Relaxed structures: Zn3S2Se

The amount of Sb in Zn3S2Se was varied, by putting it in place of one S atom (site 1 of 4) in cells of 36, 24 and 12 atoms. In each cell the atoms and the lattice relaxed.

Zn3S2Se (Cm), relaxed in r2SCAN (VASP):
{"group": "Cm", "cell": {"a": 14.37, "b": 3.871, "c": 9.231, "beta": 105.68}, "sites": [["S", "2a", 0.0712, 0.5, 0.7597], ["S", "2a", 0.1807, 0, 0.4876], ["S", "2a", 0.2356, 0, 0.099], ["S", "2a", 0.4016, 0.5, 0.4315], ["Se", "2a", 0.0144, 0.5, 0.1553], ["Se", "2a", 0.3457, 0.5, 0.8183], ["Zn", "2a", 0.0554, 0, 0.6085], ["Zn", "2a", 0.1171, 0, 0.2286], ["Zn", "2a", 0.2185, 0.5, 0.9491], ["Zn", "2a", 0.2754, 0.5, 0.5481], ["Zn", "2a", 0.3851, 0, 0.2813], ["Zn", "2a", 0.4495, 0, 0.8828]]}

Zn3S2Se (Cm), relaxed in PBEsol (VASP):
{"group": "Cm", "cell": {"a": 14.29, "b": 3.849, "c": 9.188, "beta": 105.7}, "sites": [["S", "2a", 0.0716, 0.5, 0.7596], ["S", "2a", 0.1804, 0, 0.4874], ["S", "2a", 0.2355, 0, 0.0991], ["S", "2a", 0.4016, 0.5, 0.4317], ["Se", "2a", 0.0139, 0.5, 0.155], ["Se", "2a", 0.3457, 0.5, 0.8182], ["Zn", "2a", 0.0553, 0, 0.6085], ["Zn", "2a", 0.117, 0, 0.2285], ["Zn", "2a", 0.2188, 0.5, 0.9496], ["Zn", "2a", 0.2751, 0.5, 0.5479], ["Zn", "2a", 0.3849, 0, 0.2819], ["Zn", "2a", 0.45, 0, 0.8826]]}

Sb substituting for S (site 1 of 4) in Zn3S2Se (Cm), 8.33% Sb, spin-polarized, relaxed in r2SCAN (VASP):
36
Lattice="-7.1622 -5.8706 0.0191 7.1622 -5.8706 -0.0191 -2.4964 0 9.0241" pbc="T T T"
Zn 3.898 -7.981 0.536
Zn -3.274 -5.871 0.487
Zn 3.898 -3.76 0.536
Zn 0.392 -9.8 1.06
Zn 0.467 -5.871 1.073
Zn 0.392 -1.942 1.06
Se 1.717 -7.874 1.666
Se -5.432 -5.871 1.675
Se 1.717 -3.867 1.666
S -1.615 -9.739 2.229
S -1.615 -5.871 2.18
S -1.615 -2.002 2.229
Zn -1.781 -7.807 3.539
Zn 5.426 -5.871 3.462
Zn -1.781 -3.935 3.539
Zn 2.084 -7.862 4.063
Zn -5.089 -5.871 4.094
Zn 2.084 -3.879 4.063
S 3.3 -5.871 4.482
S -3.872 -7.811 4.662
S -3.872 -3.93 4.662
S -0.023 -7.872 5.099
S -0.023 -3.87 5.099
S -7.189 -5.871 5.16
Zn -0.188 -5.871 6.272
Zn -0.137 -9.788 6.492
Zn -0.137 -1.954 6.492
Zn 3.736 -5.871 6.716
Zn -3.598 -7.802 6.983
Zn -3.598 -3.939 6.983
Se -2.317 -9.775 7.628
Se -2.268 -5.871 7.636
Se -2.317 -1.966 7.628
S -5.62 -7.757 8.154
Sb 1.552 -5.871 8.182
S -5.62 -3.984 8.154

Sb substituting for S (site 1 of 4) in Zn3S2Se (Cm), 8.33% Sb, spin-polarized, relaxed in PBEsol (VASP):
36
Lattice="-7.1286 -5.835 0.0256 7.1286 -5.835 -0.0256 -2.4931 0 8.9762" pbc="T T T"
Zn 3.866 -7.93 0.535
Zn -3.249 -5.835 0.484
Zn 3.866 -3.74 0.535
Zn 0.387 -9.75 1.045
Zn 0.387 -1.92 1.045
Zn 0.452 -5.835 1.069
Se 1.7 -7.828 1.655
Se -5.396 -5.835 1.672
Se 1.7 -3.842 1.655
S -1.61 -9.684 2.211
S -1.611 -5.835 2.177
S -1.61 -1.986 2.211
Zn 5.394 -5.835 3.434
Zn -1.769 -7.768 3.523
Zn -1.769 -3.902 3.523
Zn 2.072 -7.813 4.042
Zn 2.072 -3.857 4.042
Zn -5.064 -5.835 4.084
S 3.284 -5.835 4.443
S -3.851 -7.766 4.637
S -3.851 -3.904 4.637
S -0.023 -7.82 5.077
S -7.157 -5.835 5.133
S -0.023 -3.85 5.077
Zn -0.214 -5.835 6.259
Zn -0.136 -9.729 6.452
Zn -0.136 -1.941 6.452
Zn 3.678 -5.835 6.677
Zn -3.586 -7.77 6.947
Zn -3.586 -3.901 6.947
Se -2.303 -9.723 7.583
Se -2.279 -5.835 7.599
Se -2.303 -1.947 7.583
S -5.597 -7.718 8.115
Sb 1.55 -5.835 8.129
S -5.597 -3.953 8.115

Sb substituting for S (site 1 of 4) in Zn3S2Se (Cm), 12.5% Sb, spin-polarized, relaxed in r2SCAN (VASP):
24
Lattice="-7.1801 1.923 0.0128 0.0266 7.7908 -0.0198 2.4901 -3.8642 -9.1063" pbc="T T T"
Zn -0.771 -1.86 -8.515
Zn -0.807 1.809 -8.517
Zn -4.219 3.908 -8.058
Zn -4.3 -0.01 -8.015
Se -2.971 1.926 -7.389
Se -2.929 5.866 -7.411
S 0.909 1.939 -6.925
S 0.873 -1.917 -6.848
Zn 0.775 0.049 -5.563
Zn 0.69 3.877 -5.589
Zn -2.602 1.965 -4.979
Zn -2.579 5.845 -4.996
S -1.345 0.019 -4.525
S -1.372 3.904 -4.403
S -4.716 5.775 -4.011
S -4.704 1.98 -3.934
Zn -4.869 7.747 -2.772
Zn -4.781 3.905 -2.544
Zn -0.963 0.092 -2.26
Zn -1.078 3.934 -2.062
Se 0.245 2.008 -1.389
Se 0.216 5.907 -1.427
S -3.109 3.85 -0.883
Sb -3.116 7.718 -0.92

Sb substituting for S (site 1 of 4) in Zn3S2Se (Cm), 12.5% Sb, spin-polarized, relaxed in PBEsol (VASP):
24
Lattice="-7.1463 1.8942 0.0094 0.042 7.7323 -0.0222 2.4685 -3.8272 -9.0572" pbc="T T T"
Zn -0.761 -1.843 -8.469
Zn -0.817 1.792 -8.467
Zn -4.289 -0.018 -7.979
Zn -4.203 3.876 -8.019
Se -2.897 5.814 -7.381
Se -2.963 1.905 -7.344
S 0.901 1.924 -6.895
S 0.864 -1.906 -6.81
Zn 0.699 3.844 -5.559
Zn 0.776 0.046 -5.531
Zn -2.548 5.809 -4.974
Zn -2.588 1.952 -4.942
S -1.333 0.02 -4.505
S -1.356 3.874 -4.386
S -4.681 5.717 -4.002
S -4.683 1.948 -3.908
Zn -4.849 7.664 -2.752
Zn -4.758 3.867 -2.539
Zn -0.959 0.112 -2.25
Zn -1.077 3.916 -2.062
Se 0.253 2.009 -1.382
Se 0.214 5.869 -1.417
S -3.093 3.812 -0.886
Sb -3.081 7.646 -0.929

Sb substituting for S (site 1 of 4) in Zn3S2Se (Cm), 25% Sb, relaxed in r2SCAN (VASP):
12
Lattice="0 -3.7956 0 -7.4044 1.8978 -0.0065 2.5482 0 -9.3134" pbc="T T T"
Zn -0.908 -1.898 -8.476
Zn -4.448 0 -8.278
Se -3.121 -1.898 -7.495
S 0.916 -1.898 -7.052
Zn 0.738 0 -5.683
Zn -2.701 -1.898 -5.069
S -1.371 0 -4.573
S -4.894 -1.898 -4.147
Zn -5.067 0 -2.778
Zn -0.992 0 -2.249
Se 0.274 -1.898 -1.442
Sb -3.222 0 -1.003

Sb substituting for S (site 1 of 4) in Zn3S2Se (Cm), 25% Sb, relaxed in PBEsol (VASP):
12
Lattice="0 -3.7734 0 -7.3551 1.8867 -0.0062 2.5315 0 -9.2716" pbc="T T T"
Zn -0.903 -1.887 -8.438
Zn -4.414 0 -8.241
Se -3.099 -1.887 -7.451
S 0.914 -1.887 -7.025
Zn 0.729 0 -5.665
Zn -2.689 -1.887 -5.035
S -1.363 0 -4.552
S -4.867 -1.887 -4.129
Zn -5.031 0 -2.772
Zn -0.982 0 -2.245
Se 0.275 -1.887 -1.431
Sb -3.201 0 -0.999
